NbPt2Se5Te (P3m1)

NbPt2Se5Te was derived from VPt2Se5Te (P3m1; itself made from PtSe2 by substitution) by replacing V by Nb.

How was it computed?
Our DFT code relaxed the cell in rVV10, with our DFT code's soft PAW datasets, plane waves to 420 eV, Gaussian smearing of 0.1 eV. That geometry also served for the hybrid HSE06 (our DFT code). A copy was also relaxed with r2SCAN+rVV10 (our DFT code).

Computing times, on virtual CPUs of a shared AMD EPYC server
Method | k-points | One run
rVV10 (our DFT code) | 10×10×2 | 69 s on 1 CPU
r2SCAN+SOC (VASP) | 10×10×2 | not given
r2SCAN-L (VASP) | 10×10×2 | not given
r2SCAN+rVV10 (our DFT code) | 10×10×2 | 65 s on 1 CPU
HSE06 (our DFT code) | 10×10×2 | 1.8 min on 8 CPUs
One run is the wall time to compute the 9-atom cell from scratch, at fixed geometry with those k-points, plus any analysis of its bands, orbitals and charges, which differs between methods.

HSE06 tends to make a metal's bands too wide and its moments too large, so a GGA is often nearer to measurement. The density of states is a broadened average over interpolated bands, and can be 20% or more from the value at the Fermi level itself. The geometry comes from the rVV10 functional, which tends to make lattice constants too large, by up to about 3%.

Where are the atoms?
Trigonal, P3m1 (No. 156), with a = 3.761 Å, c = 17.217 Å
Nb 1a (0, 0, 0.9873)
Se 1c (2/3, 1/3, 0.2702), 1c (2/3, 1/3, 0.5795), 1b (1/3, 2/3, 0.4271), 1c (2/3, 1/3, 0.8974), 1b (1/3, 2/3, 0.7362)
Te 1b (1/3, 2/3, 0.0958)
Pt 1a (0, 0, 0.3488), 1a (0, 0, 0.6576)

What does the calculation predict?
Property | Method and value
Formation energy (eV/atom) | rVV10 gives −0.408, r2SCAN+rVV10 gives −0.531
Volume per atom (Å³) | rVV10 gives 23.43, r2SCAN+rVV10 gives 22.81
Bulk modulus (GPa) | r2SCAN+rVV10 gives 41
Density of states at E_F (states/eV per atom) | rVV10 gives 0.38, HSE06 gives 0.27, r2SCAN+rVV10 gives 0.29
Shear modulus (GPa) | r2SCAN+rVV10 gives 26
Highest phonon at Γ (cm⁻¹) | r2SCAN+rVV10 gives 268

It has no band gap in rVV10, and the states at the Fermi level are mainly Nb d and Se p. It has none in HSE06 either.

What is known of its stability?
At 0 K, r2SCAN+rVV10 finds no imaginary vibration at the zone centre.